Relaxed structures: Ba2SrTi3O9

Biaxial strain was applied to Ba2SrTi3O9 in the (001) plane. Positive strain is tensile. Indices refer to the conventional cell of the ordered crystal (Amm2). On the cubic axes of the simpler crystal in which Sr and Ba aren't told apart, (001) is of the type {110}. The atoms and the rest of the lattice relaxed, so that the only stress is the imposed one.

Ba2SrTi3O9 (Amm2), +0.8% biaxial strain in the (001) plane, relaxed in PBEsol (VASP):
{"group": "Amm2", "cell": {"a": 3.967, "b": 5.651, "c": 16.769}, "sites": [["Ba", "2a", 0, 0, 0.3329], ["Ba", "2a", 0, 0, 0.9994], ["O", "2a", 0, 0, 0.1697], ["O", "2a", 0, 0, 0.5068], ["O", "2a", 0, 0, 0.8341], ["O", "4e", 0.5, 0.2453, 0.7524], ["O", "4e", 0.5, 0.2464, 0.421], ["O", "4e", 0.5, 0.2487, 0.589], ["Sr", "2a", 0, 0, 0.6642], ["Ti", "2b", 0.5, 0, 0.1631], ["Ti", "2b", 0.5, 0, 0.4976], ["Ti", "2b", 0.5, 0, 0.8275]]}

Ba2SrTi3O9 (Amm2), +1.6% biaxial strain in the (001) plane, relaxed in PBEsol (VASP):
{"group": "Amm2", "cell": {"a": 3.998, "b": 5.696, "c": 16.697}, "sites": [["Ba", "2a", 0, 0, 0.3329], ["Ba", "2a", 0, 0, 0.9992], ["O", "2a", 0, 0, 0.1696], ["O", "2a", 0, 0, 0.5068], ["O", "2a", 0, 0, 0.8338], ["O", "4e", 0.5, 0.2451, 0.7527], ["O", "4e", 0.5, 0.2458, 0.4212], ["O", "4e", 0.5, 0.2493, 0.5891], ["Sr", "2a", 0, 0, 0.6643], ["Ti", "2b", 0.5, 0, 0.1629], ["Ti", "2b", 0.5, 0, 0.4975], ["Ti", "2b", 0.5, 0, 0.8273]]}

Ba2SrTi3O9 (Amm2), +1.6% biaxial strain in the (001) plane, other dimensions held, relaxed in PBEsol (VASP):
{"group": "Amm2", "cell": {"a": 3.998, "b": 5.696, "c": 16.841}, "sites": [["Ba", "2a", 0, 0, 0.3324], ["Ba", "2a", 0, 0, 0.9989], ["O", "2a", 0, 0, 0.1699], ["O", "2a", 0, 0, 0.5071], ["O", "2a", 0, 0, 0.8344], ["O", "4e", 0.5, 0.2447, 0.7531], ["O", "4e", 0.5, 0.2451, 0.4217], ["O", "4e", 0.5, 0.2499, 0.5896], ["Sr", "2a", 0, 0, 0.6634], ["Ti", "2b", 0.5, 0, 0.1622], ["Ti", "2b", 0.5, 0, 0.4967], ["Ti", "2b", 0.5, 0, 0.8264]]}
